Relaxed structures: VNbO4

One point defect at a time was put into VNbO4: V vacancy (5-fold site); V-on-Nb antisite (site 2 of 2). The perfect cell has 36 atoms. Its lattice was held, and the atoms relaxed.

VNbO4 (Cm), spin-polarized, relaxed in PBEsol:
{"group": "Cm", "cell": {"a": 12.238, "b": 3.897, "c": 6.544, "beta": 106.96}, "sites": [["Nb", "2a", 0.0982, 0.5, 0.7008], ["Nb", "2a", 0.2075, 0.5, 0.2994], ["O", "2a", 0.0599, 0.5, 0.3629], ["O", "2a", 0.1335, 0, 0.6989], ["O", "2a", 0.138, 0.5, 0.0046], ["O", "2a", 0.2369, 0, 0.3416], ["O", "2a", 0.2629, 0.5, 0.6515], ["O", "2a", 0.3563, 0, 0.9966], ["O", "2a", 0.3711, 0.5, 0.3094], ["O", "2a", 0.4395, 0, 0.63], ["V", "2a", 0.3014, 0, 0.7211], ["V", "2a", 0.395, 0, 0.2832]]}

A neutral V vacancy (5-fold site) in VNbO4 (Cm), 36-atom cell, spin-polarized, relaxed in PBEsol:
35
Lattice="1.8982 -3.897 -6.2629 -4.2209 1.9485 -6.2526 6.1191 5.8454 -0.0103" pbc="T T T"
V -0.423 -0.032 -10.762
Nb 2.013 1.979 -10.728
O -2.28 0.049 -10.178
O -0.007 1.762 -10.248
O 1.92 1.969 -8.586
O -0.367 -0.036 -8.388
O 5.67 1.988 -8.414
O 4.028 0.053 -8.185
Nb -0.056 1.966 -8.197
O 4.034 3.9 -8.224
Nb -0.038 -1.952 -8.094
V -2.415 -0.017 -8.053
O -2.028 1.923 -8.137
V 3.672 2.007 -7.942
O 0.354 1.857 -6.357
O 3.526 2.001 -6.379
O 0.169 -1.936 -6.259
O 0.15 5.939 -6.347
O 3.623 -1.957 -6.218
O 3.677 5.835 -6.25
Nb 0.217 1.928 -4.45
O -0.306 3.841 -4.463
V 3.803 5.881 -4.539
O -0.316 0.039 -4.386
O 6.044 1.954 -4.342
Nb 6.197 3.821 -4.346
O -2.002 1.95 -4.084
O 1.948 5.797 -4.137
O 4.187 4.063 -4
O 1.87 1.939 -3.789
O -0.081 1.923 -2.231
O 6.079 3.922 -2.248
O 3.889 1.941 -1.967
Nb 4.073 3.865 -1.967
V 1.815 1.933 -1.786

A neutral V vacancy (5-fold site) in VNbO4 (Cm), 36-atom cell, spin-polarized, relaxed in r2SCAN:
35
Lattice="1.8973 -3.91 -6.2964 -4.298 1.955 -6.31 6.1953 5.865 0.0136" pbc="T T T"
V -0.454 -0.008 -10.894
Nb 2.023 1.988 -10.803
O 3.819 1.884 -10.378
O -2.385 0.077 -10.27
O -0.019 1.782 -10.298
O 1.897 1.994 -8.633
O -0.387 -0.015 -8.428
O 5.715 1.994 -8.401
Nb 0 1.956 -8.254
V -2.519 0.025 -8.182
O 4.078 -0.011 -8.18
O -2.045 1.926 -8.159
O 4.105 3.981 -8.231
Nb -0.083 -1.945 -8.141
V 3.716 2.022 -7.947
O 0.321 1.85 -6.395
O 3.581 2.012 -6.383
O 0.176 5.949 -6.385
O 0.157 -1.913 -6.301
O 3.612 -1.964 -6.229
O 3.645 5.866 -6.227
V 3.827 5.888 -4.584
Nb 0.15 1.929 -4.486
O -0.341 3.858 -4.521
O -0.372 0.036 -4.437
O 6.104 1.963 -4.369
Nb 6.271 3.829 -4.366
O -2.026 1.967 -4.096
O 4.238 4.059 -3.956
O 1.825 1.933 -3.832
O -0.131 1.91 -2.288
O 6.14 3.936 -2.266
O 3.93 1.936 -1.965
Nb 4.087 3.862 -1.961
V 1.82 1.869 -1.886

A neutral V-on-Nb antisite (site 2 of 2) in VNbO4 (Cm), 36-atom cell, spin-polarized, relaxed in PBEsol:
36
Lattice="1.8982 -3.897 -6.2629 -4.2209 1.9485 -6.2526 6.1191 5.8454 -0.0103" pbc="T T T"
V -0.383 -0.008 -10.836
O 1.587 0.018 -10.646
Nb 2.012 1.929 -10.632
O -0.098 1.932 -10.346
O -2.266 -0.009 -10.207
O 3.83 1.963 -10.205
O 5.781 1.944 -8.454
O 1.853 1.96 -8.521
O -0.331 0.007 -8.368
O -2.056 1.95 -8.174
O 4.088 3.902 -8.169
Nb -0.044 -1.942 -8.142
V -2.386 0.018 -8.038
Nb -0.045 1.95 -8.009
V 3.725 1.953 -8.027
O 0.252 -1.979 -6.305
O 3.651 -1.958 -6.27
O 0.234 5.854 -6.297
O 3.619 1.943 -6.236
O 0.161 1.965 -6.222
O 3.657 5.857 -6.241
V 3.718 1.93 -4.496
V 3.83 5.871 -4.523
O -0.301 -0.02 -4.388
O 5.766 1.947 -4.398
Nb 6.254 3.925 -4.398
V 0.107 1.951 -4.331
O -1.966 1.967 -4.085
O 4.13 3.897 -4.084
O 1.903 1.945 -3.959
O -0.046 1.948 -2.307
O 6.085 3.883 -2.29
O 3.875 1.945 -2.193
V 1.8 1.923 -1.88
O 2.182 3.888 -1.917
Nb 4.156 3.894 -1.872

A neutral V-on-Nb antisite (site 2 of 2) in VNbO4 (Cm), 36-atom cell, spin-polarized, relaxed in r2SCAN:
36
Lattice="1.8973 -3.91 -6.2964 -4.298 1.955 -6.31 6.1953 5.865 0.0136" pbc="T T T"
V -0.437 0.017 -10.938
O 1.526 0.062 -10.734
Nb 2.014 1.959 -10.691
O -0.129 1.937 -10.388
O -2.345 0.002 -10.269
O 3.805 1.943 -10.239
O 1.825 1.966 -8.583
O 5.798 1.939 -8.478
O -0.367 0.007 -8.386
Nb -0.109 -1.937 -8.191
O -2.04 2.024 -8.202
O 4.147 3.887 -8.192
V -2.455 0.017 -8.071
Nb -0.073 1.969 -8.069
V 3.724 1.929 -8.012
O 0.244 -2.015 -6.363
O 3.61 -1.947 -6.255
O 3.626 1.934 -6.281
O 0.146 1.995 -6.28
O 0.238 5.873 -6.346
O 3.668 5.876 -6.261
O -0.305 -0.06 -4.456
V 3.723 1.937 -4.465
V 3.855 5.868 -4.531
O 5.835 1.94 -4.432
V 0.068 1.965 -4.391
Nb 6.339 3.942 -4.415
O -1.971 1.996 -4.091
O 4.202 3.894 -4.081
O 1.892 1.968 -3.997
O -0.075 1.932 -2.349
O 6.134 3.895 -2.31
O 3.933 1.96 -2.212
V 1.759 1.955 -1.957
O 2.258 3.852 -1.891
Nb 4.238 3.9 -1.86
